Relaxed structures: La3Pd2CuIn3

Films of La3Pd2CuIn3 with (10-10) faces were cut to different thicknesses. Each has the bulk's composition, and bare surfaces. Indices refer to the conventional cell of the ordered crystal (P-62m). The in-plane lattice was held at the bulk's, and all atoms relaxed.

La3Pd2CuIn3 (P-62m), relaxed in PBEsol:
{"group": "P-62m", "cell": {"a": 7.596, "c": 4.145}, "sites": [["Cu", "1a", 0, 0, 0], ["In", "3g", 0, 0.7593, 0.5], ["La", "3f", 0, 0.4159, 0], ["Pd", "2d", "1/3", "2/3", 0.5]]}

The (10-10) surface of La3Pd2CuIn3 (P-62m), 6.6 Å film, relaxed in r2SCAN:
9
Lattice="4.1659 0 0 0 7.724 0 0 0 18.4734" pbc="T T F"
La 0 2.203 6.66
Pd 2.083 0.033 7.247
In 2.083 4.829 7.539
In 2.083 2.053 9.237
Cu 0 3.844 9.237
La 0 7.007 9.237
In 2.083 4.829 10.934
Pd 2.083 0.033 11.226
La 0 2.203 11.813

The (10-10) surface of La3Pd2CuIn3 (P-62m), 6.6 Å film, relaxed in PBEsol:
9
Lattice="4.1451 0 0 0 7.5961 0 0 0 18.4734" pbc="T T F"
La 0 2.141 6.685
Pd 2.073 0.032 7.259
In 2.073 4.761 7.549
In 2.073 2.024 9.237
Cu 0 3.783 9.237
La 0 6.913 9.237
In 2.073 4.761 10.924
Pd 2.073 0.032 11.214
La 0 2.141 11.788

The (10-10) surface of La3Pd2CuIn3 (P-62m), 13.2 Å film, relaxed in r2SCAN:
18
Lattice="4.1659 0 0 0 7.724 0 0 0 25.053" pbc="T T F"
La 0 2.249 6.615
Pd 2.083 0.062 7.195
In 2.083 4.814 7.439
In 2.083 2.034 9.25
Cu 0 3.857 9.202
La 0 7.029 9.161
In 2.083 4.783 10.772
Pd 2.083 7.693 11.393
La 0 2.236 11.971
La 0 6.098 13.082
Pd 2.083 3.831 13.66
In 2.083 0.921 14.281
In 2.083 5.896 15.803
La 0 3.167 15.892
Cu 0 7.719 15.851
In 2.083 0.952 17.614
Pd 2.083 3.924 17.858
La 0 6.111 18.438

The (10-10) surface of La3Pd2CuIn3 (P-62m), 13.2 Å film, relaxed in PBEsol:
18
Lattice="4.1451 0 0 0 7.5961 0 0 0 25.053" pbc="T T F"
La 0 2.174 6.693
Pd 2.073 0.057 7.267
In 2.073 4.747 7.494
Cu 0 3.797 9.245
La 0 6.921 9.22
In 2.073 1.997 9.3
In 2.073 4.711 10.812
Pd 2.073 7.572 11.42
La 0 2.208 11.976
La 0 6.006 13.077
Pd 2.073 3.774 13.633
In 2.073 0.913 14.241
La 0 3.123 15.833
In 2.073 5.795 15.753
Cu 0 7.595 15.808
In 2.073 0.949 17.559
Pd 2.073 3.855 17.786
La 0 5.972 18.36

The (10-10) surface of La3Pd2CuIn3 (P-62m), 19.7 Å film, relaxed in r2SCAN:
27
Lattice="4.1659 0 0 0 7.724 0 0 0 31.6327" pbc="T T F"
La 0 2.254 6.563
Pd 2.083 0.071 7.14
In 2.083 4.818 7.384
La 0 7.036 9.108
In 2.083 2.038 9.201
Cu 0 3.864 9.152
In 2.083 4.797 10.717
Pd 2.083 7.706 11.351
La 0 2.239 11.924
La 0 6.105 13.038
Pd 2.083 3.838 13.604
In 2.083 0.904 14.218
La 0 3.207 15.816
In 2.083 5.875 15.816
Cu 0 7.714 15.816
In 2.083 0.904 17.414
Pd 2.083 3.838 18.029
La 0 6.105 18.595
La 0 2.239 19.709
Pd 2.083 7.706 20.282
In 2.083 4.797 20.916
In 2.083 2.038 22.432
Cu 0 3.864 22.481
La 0 7.036 22.524
In 2.083 4.818 24.249
Pd 2.083 0.071 24.493
La 0 2.254 25.069

The (10-10) surface of La3Pd2CuIn3 (P-62m), 19.7 Å film, relaxed in PBEsol:
27
Lattice="4.1451 0 0 0 7.5961 0 0 0 31.6327" pbc="T T F"
La 0 2.175 6.704
Pd 2.073 0.061 7.269
In 2.073 4.749 7.503
La 0 6.925 9.226
In 2.073 1.997 9.309
Cu 0 3.799 9.256
In 2.073 4.723 10.816
Pd 2.073 7.583 11.431
La 0 2.21 11.987
La 0 6.012 13.088
Pd 2.073 3.781 13.637
In 2.073 0.902 14.233
La 0 3.152 15.816
In 2.073 5.765 15.816
Cu 0 7.592 15.816
In 2.073 0.902 17.4
Pd 2.073 3.781 17.996
La 0 6.012 18.544
La 0 2.21 19.646
Pd 2.073 7.583 20.202
In 2.073 4.723 20.816
In 2.073 1.997 22.323
Cu 0 3.799 22.376
La 0 6.925 22.407
In 2.073 4.749 24.13
Pd 2.073 0.061 24.363
La 0 2.175 24.929
